Triclinic Sc4AsTeSe3 from first principles

Sc4AsTeSe3 was modelled from Sc4AsSe4 (I4/m) by replacing 25% of the Se by Te in an ordered pattern, then rearranging the Te and Se atoms into a pattern of space group P1.

Method
The geometry is from r2SCAN (our DFT code, 500 eV cutoff). Single-point runs followed with the hybrid HSE06 (our DFT code).

Computing times, on virtual CPUs of a shared AMD EPYC server
Method | k-points | One run
r2SCAN (our DFT code) | 6×6×4 | 3.7 min on 4 CPUs
r2SCAN (VASP) | 6×6×4 | not given
MS1 (VASP) | 6×6×4 | not given
r2SCAN+SOC (our DFT code) | 6×6×4 | 2.6 min on 12 CPUs
HSE06 (our DFT code) | 6×6×4 | 2.6 min on 16 CPUs
HISS (our DFT code) | 6×6×4 | 2.9 min on 16 CPUs
One run is the wall time to compute the 18-atom cell from scratch, at fixed geometry with those k-points, plus any analysis of its bands, orbitals and charges, which differs between methods.

HSE06 tends to make a metal's bands too wide and its moments too large, so a GGA is often nearer to measurement. The density of states is a broadened average over interpolated bands, and can be 20% or more from the value at the Fermi level itself. The k-mesh alone can make changes of about 3% in the density of states, so its trend here is hardly resolved.

Structure
The crystal is triclinic, P1 (No. 1), with a = 6.751 Å, b = 6.767 Å, c = 10.350 Å, α = 71.4°, β = 71.5°, γ = 80.2°. Its sites are Sc (0.684, 0.235, 0.9597), (0.172, 0.734, 0.4529), (0.337, 0.751, 0.0649), (0.853, 0.268, 0.5423), (0.560, 0.741, 0.6287), (0.043, 0.229, 0.1546), (0.459, 0.253, 0.3566), (0.953, 0.762, 0.8571); As (0.004, 0.987, 0.0095), (0.512, 0.498, 0.4931); Te (0.309, 0.487, 0.8985), (0.586, 0.008, 0.7977); Se (0.811, 0.001, 0.4037), (0.705, 0.496, 0.1026), (0.203, 0.994, 0.5966), (0.111, 0.491, 0.3027), (0.400, 0.003, 0.2050), (0.901, 0.507, 0.6992).

Stability
At 0 K, the machine-learned potential PET-OMAD-S finds no imaginary vibration in a supercell of 72 atoms. In r2SCAN another ordering, of space group P-1, lies 4 meV/atom lower.

Properties
Property | r2SCAN | HSE06
Formation energy (eV/atom) | −1.705 | n/a
Volume per atom (Å³) | 23.55 | n/a
Density of states within 0.4 eV of E_F (states/eV per atom) | 0.35 | 0.28

It has no band gap in r2SCAN, and the states at the Fermi level are mainly Sc d. It has none in HSE06 or HISS either.